Relaxed structures: V3P

One point defect at a time was put into V3P: P vacancy; V vacancy; O interstitial. The perfect cell has 32 atoms. Its lattice was held, and the atoms relaxed.

A neutral P vacancy in V3P (Pm-3n), 32-atom cell, relaxed in r2SCAN:
{"group": "Im-3", "cell": {"a": 9.199}, "sites": [["P", "6b", 0, 0, 0.5], ["P", "8c", 0.25, 0.25, 0.25], ["V", "24g", 0, 0.1258, 0.2536], ["V", "24g", 0, 0.3727, 0.2499]]}

A neutral P vacancy in V3P (Pm-3n), 32-atom cell, relaxed in PBEsol:
{"group": "Im-3", "cell": {"a": 9.138}, "sites": [["P", "6b", 0, 0, 0.5], ["P", "8c", 0.25, 0.25, 0.25], ["V", "24g", 0, 0.1247, 0.2535], ["V", "24g", 0, 0.373, 0.2497]]}

A neutral V vacancy in V3P (Pm-3n), 32-atom cell, relaxed in r2SCAN:
{"group": "I-4m2", "cell": {"a": 9.199, "c": 9.199}, "sites": [["P", "8i", 0, 0.244, 0.8779], ["P", "8i", 0, 0.2511, 0.3754], ["V", "2a", 0, 0, 0], ["V", "2b", 0, 0, 0.5], ["V", "2c", 0, 0.5, 0.25], ["V", "4e", 0, 0, 0.2507], ["V", "4f", 0, 0.5, 0.514], ["V", "16j", 0.1249, 0.2486, 0.6246], ["V", "16j", 0.1252, 0.2512, 0.1251]]}

A neutral V vacancy in V3P (Pm-3n), 32-atom cell, relaxed in PBEsol:
{"group": "I-4m2", "cell": {"a": 9.138, "c": 9.138}, "sites": [["P", "8i", 0, 0.2443, 0.8783], ["P", "8i", 0, 0.2515, 0.3754], ["V", "2a", 0, 0, 0], ["V", "2b", 0, 0, 0.5], ["V", "2c", 0, 0.5, 0.25], ["V", "4e", 0, 0, 0.2508], ["V", "4f", 0, 0.5, 0.5147], ["V", "16j", 0.1247, 0.249, 0.6248], ["V", "16j", 0.1255, 0.2512, 0.1251]]}

A neutral O interstitial in V3P (Pm-3n), 32-atom cell, relaxed in r2SCAN:
{"group": "R3", "cell": {"a": 13.009, "c": 7.967}, "sites": [["O", "3a", 0, 0, 0.3567], ["P", "3a", 0, 0, 0.5638], ["P", "3a", 0, 0, 0.989], ["P", "9b", 0.0005, 0.4992, 0.9967], ["P", "9b", 0.1669, 0.3339, 0.83], ["V", "9b", 0.0002, 0.8693, 0.7526], ["V", "9b", 0.0022, 0.6268, 0.2459], ["V", "9b", 0.0421, 0.2117, 0.5849], ["V", "9b", 0.0433, 0.8326, 0.0803], ["V", "9b", 0.044, 0.3363, 0.0782], ["V", "9b", 0.1318, 0.0014, 0.2341], ["V", "9b", 0.1649, 0.4566, 0.5796], ["V", "9b", 0.1656, 0.7078, 0.0783]]}

A neutral O interstitial in V3P (Pm-3n), 32-atom cell, relaxed in PBEsol:
{"group": "R3", "cell": {"a": 12.923, "c": 7.914}, "sites": [["O", "3a", 0, 0, 0.3548], ["P", "3a", 0, 0, 0.5639], ["P", "3a", 0, 0, 0.9889], ["P", "9b", 0.0005, 0.4993, 0.9967], ["P", "9b", 0.167, 0.833, 0.8301], ["V", "9b", 0.0001, 0.8692, 0.7533], ["V", "9b", 0.0023, 0.6267, 0.246], ["V", "9b", 0.0419, 0.2114, 0.5844], ["V", "9b", 0.043, 0.8325, 0.0801], ["V", "9b", 0.044, 0.3362, 0.0783], ["V", "9b", 0.1318, 0.0012, 0.2343], ["V", "9b", 0.1647, 0.4565, 0.5795], ["V", "9b", 0.1655, 0.7077, 0.0786]]}
